Relaxed structures: HfAl3

In HfAl3, every Hf atom was replaced by Ti, Zr or Nb. Each began in the structure of HfAl3, and the atoms and the lattice relaxed within its symmetry.

HfAl3 (I4/mmm), relaxed in revTPSS (VASP):
{"group": "I4/mmm", "cell": {"a": 3.969, "c": 17.036}, "sites": [["Al", "4c", 0, 0.5, 0], ["Al", "4d", 0, 0.5, 0.25], ["Al", "4e", 0, 0, 0.3751], ["Hf", "4e", 0, 0, 0.1196]]}

NbAl3 (I4/mmm), relaxed in r2SCAN (VASP):
{"group": "I4/mmm", "cell": {"a": 3.88, "c": 16.674}, "sites": [["Al", "4c", 0, 0.5, 0], ["Al", "4d", 0, 0.5, 0.25], ["Al", "4e", 0, 0, 0.3776], ["Nb", "4e", 0, 0, 0.1222]]}

NbAl3 (I4/mmm), relaxed in revTPSS (VASP):
{"group": "I4/mmm", "cell": {"a": 3.876, "c": 16.695}, "sites": [["Al", "4c", 0, 0.5, 0], ["Al", "4d", 0, 0.5, 0.25], ["Al", "4e", 0, 0, 0.3773], ["Nb", "4e", 0, 0, 0.1222]]}

TiAl3 (I4/mmm), held on the lattice of HfAl3, relaxed in r2SCAN (VASP):
{"group": "I4/mmm", "cell": {"a": 3.973, "c": 17.054}, "sites": [["Al", "4c", 0, 0.5, 0], ["Al", "4d", 0, 0.5, 0.25], ["Al", "4e", 0, 0, 0.3756], ["Ti", "4e", 0, 0, 0.1191]]}
